Relaxed structures: Ba2SrTi3O9

A uniaxial stress strained Ba2SrTi3O9 along [001]. Positive strain is tensile. Indices refer to the conventional cell of the ordered crystal (Pmm2). On the tetragonal axes of the simpler crystal in which Ti and Sr aren't told apart, [001] is of the type <100>. The atoms and the rest of the lattice relaxed, so that the only stress is the imposed one.

Ba2SrTi3O9 (Pmm2), -1.2% uniaxial strain along [001], relaxed in PBE (VASP):
{"group": "Pmm2", "cell": {"a": 3.985, "b": 11.953, "c": 4.098}, "sites": [["Ba", "2h", 0.5, 0.3308, 0.4164], ["O", "1a", 0, 0, 0.9512], ["O", "1b", 0, 0.5, 0.4509], ["O", "1d", 0.5, 0.5, 0.9381], ["O", "2g", 0, 0.1588, 0.451], ["O", "2g", 0, 0.3313, 0.9352], ["O", "2h", 0.5, 0.1606, 0.9398], ["Sr", "1c", 0.5, 0, 0.3984], ["Ti", "1b", 0, 0.5, 0.8991], ["Ti", "2g", 0, 0.1621, 0.8988]]}

Ba2SrTi3O9 (Pmm2), -2.4% uniaxial strain along [001], relaxed in PBE (VASP):
{"group": "Pmm2", "cell": {"a": 3.996, "b": 11.985, "c": 4.048}, "sites": [["Ba", "2h", 0.5, 0.3308, 0.4188], ["O", "1a", 0, 0, 0.9472], ["O", "1b", 0, 0.5, 0.4467], ["O", "1d", 0.5, 0.5, 0.9367], ["O", "2g", 0, 0.1592, 0.4467], ["O", "2g", 0, 0.3313, 0.9344], ["O", "2h", 0.5, 0.1602, 0.938], ["Sr", "1c", 0.5, 0, 0.4049], ["Ti", "1b", 0, 0.5, 0.9032], ["Ti", "2g", 0, 0.162, 0.9027]]}

Ba2SrTi3O9 (Pmm2), -3.6% uniaxial strain along [001], relaxed in PBE (VASP):
{"group": "Pmm2", "cell": {"a": 4.008, "b": 12.019, "c": 3.998}, "sites": [["Ba", "2h", 0.5, 0.3308, 0.4212], ["O", "1a", 0, 0, 0.9431], ["O", "1b", 0, 0.5, 0.4423], ["O", "1d", 0.5, 0.5, 0.9351], ["O", "2g", 0, 0.1596, 0.4423], ["O", "2g", 0, 0.3313, 0.9334], ["O", "2h", 0.5, 0.1597, 0.936], ["Sr", "1c", 0.5, 0, 0.4111], ["Ti", "1b", 0, 0.5, 0.908], ["Ti", "2g", 0, 0.162, 0.9074]]}

Ba2SrTi3O9 (Pmm2), -3.6% uniaxial strain along [001], other dimensions held, relaxed in PBE (VASP):
{"group": "Pmm2", "cell": {"a": 3.974, "b": 11.922, "c": 3.998}, "sites": [["Ba", "2h", 0.5, 0.3308, 0.4214], ["O", "1a", 0, 0, 0.943], ["O", "1b", 0, 0.5, 0.4414], ["O", "1d", 0.5, 0.5, 0.9351], ["O", "2g", 0, 0.1595, 0.4414], ["O", "2g", 0, 0.3314, 0.9334], ["O", "2h", 0.5, 0.1599, 0.9359], ["Sr", "1c", 0.5, 0, 0.4122], ["Ti", "1b", 0, 0.5, 0.9084], ["Ti", "2g", 0, 0.1622, 0.9078]]}
